Computed properties of BaCa2MgSnSiO8 (P3)

BaCa2MgSnSiO8 was modelled from BaCa2MgSi2O8 (P-3) by replacing 50% of the Si by Sn in an ordered pattern.

Method
HSE06: hybrid DFT (VASP), gave the structure
r2SCAN: meta-GGA DFT (VASP), relaxed for itself
MACE-MPA-0: machine-learned potential, relaxed for itself

Computing times, on virtual CPUs of a shared Intel Xeon server
Method | k-points | One run
HSE06 (VASP) | 3×3×3 | 7 min on 16 CPUs
r2SCAN (VASP) | 5×5×4 | 7.1 min on 1 CPU
CAM-B3LYP (VASP) | 3×3×2 | 4.4 min on 8 CPUs
HSE06+BSE (VASP) | 5×5×3 | 15 min on 16 CPUs
MACE-MPA-0 | n/a | under 1 s on 1 CPU
One run is the wall time to compute the 14-atom cell from scratch, at fixed geometry with those k-points, plus any analysis of its bands, orbitals and charges, which differs between methods. Semilocal runs correct the energies, forces and stresses of HSE06 (VASP) for a coarse k-mesh, and a single run's time leaves them out. The time of a method with +BSE in its name includes its semilocal bands and screening, but not the run whose gap it borrows.

The HSE06 k-mesh is coarse, which can put its gap about 0.05 eV off.

Structure
data_BaCa2MgSnSiO8
_symmetry_space_group_name_H-M 'P3'
_symmetry_Int_Tables_number 143
_cell_length_a 5.57
_cell_length_b 5.57
_cell_length_c 7.046
_cell_angle_alpha 90
_cell_angle_beta 90
_cell_angle_gamma 120
loop_
_atom_site_label
_atom_site_fract_x
_atom_site_fract_y
_atom_site_fract_z
O1 0.3333 0.6667 0.0562
O2 0.6667 0.3333 0.9923
O3 0.0742 0.3273 0.6609
O4 0.3592 0.2401 0.3166
Mg1 0 0 0.4906
Sn1 0.3333 0.6667 0.7903
Si1 0.6667 0.3333 0.2229
Ca1 0.3333 0.6667 0.3586
Ca2 0.6667 0.3333 0.6435
Ba1 0 0 0.013

Properties
Band gap (eV): HSE06 gives 5.05, r2SCAN gives 3.91
Formation energy (eV/atom): HSE06 gives −2.704, r2SCAN gives −2.876, MACE-MPA-0 gives −2.737
Volume per atom (Å³): HSE06 gives 13.52, r2SCAN gives 13.48, MACE-MPA-0 gives 14.01
Harmonic-mean electron mass (m_e): HSE06 gives 0.491, r2SCAN gives 0.538

In HSE06 the gap is nearly direct; the conduction edge is mainly O p, O s and Sn s. CAM-B3LYP typically makes a semiconductor's gap 2.5 eV too wide. The hybrid CAM-B3LYP in the program VASP disagrees on the band gap, giving 8.29 eV. Excitons were added by the Bethe-Salpeter equation (HSE06+BSE, in VASP), on PBEsol bands moved rigidly to the gap of HSE06. In tests, such excitons' binding energies lay up to 35% above those of published calculations. The ions are held still. In a polar crystal their screening weakens the real binding, at times severalfold if it is well under 1 eV. The equation's k-mesh and limited bands can put its refractive index 5% off, or 10% near the absorption edge. HSE06's gap is often 1 to 3 eV too narrow in a wide-gap crystal, and about 1 eV in a thin film, which puts the excitons too low by as much, and an index up to 15% too high. In HSE06+BSE, the lowest direct exciton's binding energy is 0.81 eV, the lowest bright exciton's energy is 4.27 eV and the mean refractive index at 589 nm is 1.94. The binding energy counts from the smallest direct gap, and that exciton is bright.

Stability
At 0 K, PBEsol in the program VASP finds it unstable, with imaginary vibration at the zone centre (down to 64i cm⁻¹).